Relaxed structures: AgInCl4

Biaxial strain was applied to AgInCl4 in the (100) plane. Positive strain is tensile. Indices refer to the conventional cell of the ordered crystal (C2/m). On the hexagonal axes of the simpler crystal in which Ag and In aren't told apart, (100) is of the type {0001}. The atoms and the rest of the lattice relaxed, so that the only stress is the imposed one.

AgInCl4 (C2/m), relaxed in LDA (CP2K):
{"group": "C2/m", "cell": {"a": 11.406, "b": 3.753, "c": 6.657, "beta": 102.1}, "sites": [["Ag", "2d", 0, 0.5, 0.5], ["Cl", "4i", 0.1234, 0, 0.3496], ["Cl", "4i", 0.129, 0.5, 0.8957], ["In", "2a", 0, 0, 0]]}

AgInCl4 (C2/m), -1.5% biaxial strain in the (100) plane, relaxed in PBE+D3(BJ) (VASP):
{"group": "C2/m", "cell": {"a": 11.965, "b": 3.762, "c": 6.712, "beta": 102.05}, "sites": [["Ag", "2d", 0, 0.5, 0.5], ["Cl", "4i", 0.1229, 0, 0.3455], ["Cl", "4i", 0.1261, 0.5, 0.8951], ["In", "2a", 0, 0, 0]]}

AgInCl4 (C2/m), -1.5% biaxial strain in the (100) plane, relaxed in LDA (CP2K):
{"group": "C2/m", "cell": {"a": 11.553, "b": 3.697, "c": 6.557, "beta": 101.93}, "sites": [["Ag", "2d", 0, 0.5, 0.5], ["Cl", "4i", 0.1254, 0, 0.3506], ["Cl", "4i", 0.1292, 0.5, 0.8936], ["In", "2a", 0, 0, 0]]}

AgInCl4 (C2/m), -0.75% biaxial strain in the (100) plane, relaxed in PBE+D3(BJ) (VASP):
{"group": "C2/m", "cell": {"a": 11.898, "b": 3.79, "c": 6.763, "beta": 102.15}, "sites": [["Ag", "2d", 0, 0.5, 0.5], ["Cl", "4i", 0.122, 0, 0.345], ["Cl", "4i", 0.126, 0.5, 0.8964], ["In", "2a", 0, 0, 0]]}

AgInCl4 (C2/m), -0.75% biaxial strain in the (100) plane, relaxed in LDA (CP2K):
{"group": "C2/m", "cell": {"a": 11.481, "b": 3.725, "c": 6.607, "beta": 102.01}, "sites": [["Ag", "2d", 0, 0.5, 0.5], ["Cl", "4i", 0.1244, 0, 0.3501], ["Cl", "4i", 0.1291, 0.5, 0.8945], ["In", "2a", 0, 0, 0]]}

AgInCl4 (C2/m), +0.75% biaxial strain in the (100) plane, relaxed in PBE+D3(BJ) (VASP):
{"group": "C2/m", "cell": {"a": 11.766, "b": 3.847, "c": 6.865, "beta": 102.33}, "sites": [["Ag", "2d", 0, 0.5, 0.5], ["Cl", "4i", 0.12, 0, 0.3441], ["Cl", "4i", 0.126, 0.5, 0.8992], ["In", "2a", 0, 0, 0]]}

AgInCl4 (C2/m), +0.75% biaxial strain in the (100) plane, relaxed in LDA (CP2K):
{"group": "C2/m", "cell": {"a": 11.335, "b": 3.782, "c": 6.706, "beta": 102.18}, "sites": [["Ag", "2d", 0, 0.5, 0.5], ["Cl", "4i", 0.1223, 0, 0.3491], ["Cl", "4i", 0.129, 0.5, 0.8967], ["In", "2a", 0, 0, 0]]}

AgInCl4 (C2/m), +1.5% biaxial strain in the (100) plane, relaxed in PBE+D3(BJ) (VASP):
{"group": "C2/m", "cell": {"a": 11.701, "b": 3.876, "c": 6.917, "beta": 102.42}, "sites": [["Ag", "2d", 0, 0.5, 0.5], ["Cl", "4i", 0.1189, 0, 0.3436], ["Cl", "4i", 0.1261, 0.5, 0.9007], ["In", "2a", 0, 0, 0]]}

AgInCl4 (C2/m), +1.5% biaxial strain in the (100) plane, relaxed in LDA (CP2K):
{"group": "C2/m", "cell": {"a": 11.264, "b": 3.81, "c": 6.756, "beta": 102.26}, "sites": [["Ag", "2d", 0, 0.5, 0.5], ["Cl", "4i", 0.1212, 0, 0.3487], ["Cl", "4i", 0.129, 0.5, 0.8979], ["In", "2a", 0, 0, 0]]}

AgInCl4 (C2/m), +1.5% biaxial strain in the (100) plane, other dimensions held, relaxed in PBE+D3(BJ) (VASP):
{"group": "C2/m", "cell": {"a": 11.839, "b": 3.876, "c": 6.917, "beta": 102.42}, "sites": [["Ag", "2d", 0, 0.5, 0.5], ["Cl", "4i", 0.1175, 0, 0.3436], ["Cl", "4i", 0.1251, 0.5, 0.9015], ["In", "2a", 0, 0, 0]]}

AgInCl4 (C2/m), +1.5% biaxial strain in the (100) plane, other dimensions held, relaxed in LDA (CP2K):
{"group": "C2/m", "cell": {"a": 11.415, "b": 3.81, "c": 6.756, "beta": 102.28}, "sites": [["Ag", "2d", 0, 0.5, 0.5], ["Cl", "4i", 0.1196, 0, 0.3487], ["Cl", "4i", 0.128, 0.5, 0.899], ["In", "2a", 0, 0, 0]]}
